Relaxed structures: NiCu2Al4

Films of NiCu2Al4 with (11-20) faces were cut to different thicknesses. Each has the bulk's composition, and bare surfaces. The in-plane lattice was held at the bulk's, and all atoms relaxed.

The (11-20) surface of NiCu2Al4 (R3m), 4.1 Å film, relaxed in PBE:
21
Lattice="15.1222 -0.0101 0 -0.4996 4.7496 0 0 0 15.7517" pbc="T T F"
Al 10.985 0.431 6.425
Al 8.523 1.661 6.443
Al 6.009 3.045 6.404
Al 3.505 4.258 6.386
Ni 2.042 0.918 6.685
Cu -0.151 2.371 6.691
Cu 12.68 3.88 6.651
Al 6.291 0.654 7.876
Cu 12.92 1.489 7.876
Al 3.821 1.937 7.876
Al 10.729 2.796 7.876
Ni 1.82 3.383 7.876
Al 8.265 4.043 7.876
Cu -0.428 4.725 7.876
Ni 2.042 0.918 9.067
Cu -0.151 2.371 9.06
Cu 12.68 3.88 9.1
Al 10.985 0.431 9.327
Al 8.523 1.661 9.309
Al 6.009 3.045 9.348
Al 3.505 4.258 9.366

The (11-20) surface of NiCu2Al4 (R3m), 5.5 Å film, relaxed in PBE:
28
Lattice="15.1222 -0.0101 0 -0.4996 4.7496 0 0 0 17.1276" pbc="T T F"
Al 11.005 0.421 6.43
Al 8.511 1.66 6.407
Al 6.036 3.03 6.388
Al 3.494 4.305 6.386
Ni 2.018 0.918 6.805
Cu -0.146 2.379 6.786
Cu 12.685 3.855 6.791
Al 6.277 0.642 7.805
Cu 12.911 1.461 7.763
Al 3.831 1.973 7.815
Al 10.723 2.766 7.811
Ni 1.82 3.365 7.842
Al 8.264 4.05 7.811
Cu -0.441 4.735 7.905
Cu -0.191 2.36 9.222
Al 10.973 0.391 9.317
Ni 2.069 0.991 9.285
Al 8.514 1.675 9.317
Al 6.027 3.017 9.323
Al 3.581 4.347 9.313
Cu 12.661 3.836 9.365
Cu 0.104 0.005 10.342
Cu 12.935 1.48 10.337
Ni 1.768 3.293 10.323
Al 6.286 0.655 10.74
Al 3.743 1.93 10.741
Al 10.755 2.796 10.698
Al 8.261 4.035 10.721

The (11-20) surface of NiCu2Al4 (R3m), 6.9 Å film, relaxed in PBE:
35
Lattice="15.1222 -0.0101 0 -0.4996 4.7496 0 0 0 18.5035" pbc="T T F"
Al 11.063 0.366 6.425
Al 8.489 1.697 6.441
Al 6.043 3.066 6.444
Al 3.428 4.328 6.392
Ni 1.991 0.938 6.838
Cu -0.15 2.359 6.829
Cu 12.731 3.798 6.766
Al 6.259 0.662 7.812
Al 3.809 2.014 7.815
Al 10.744 2.733 7.809
Al 8.293 4.085 7.82
Cu 12.947 1.393 7.883
Ni 1.783 3.374 7.926
Cu -0.434 4.722 7.969
Al 11.019 0.344 9.252
Ni 2.005 1.012 9.252
Al 8.487 1.704 9.252
Cu -0.192 2.368 9.252
Al 6.037 3.056 9.252
Cu 12.708 3.753 9.252
Al 3.531 4.407 9.252
Cu -0.434 4.722 10.535
Cu 12.947 1.393 10.621
Ni 1.783 3.374 10.577
Al 6.259 0.662 10.691
Al 3.809 2.014 10.689
Al 10.744 2.733 10.694
Al 8.293 4.085 10.683
Ni 1.991 0.938 11.666
Cu -0.15 2.359 11.675
Cu 12.731 3.798 11.738
Al 11.063 0.366 12.078
Al 8.489 1.697 12.063
Al 6.043 3.066 12.059
Al 3.428 4.328 12.112
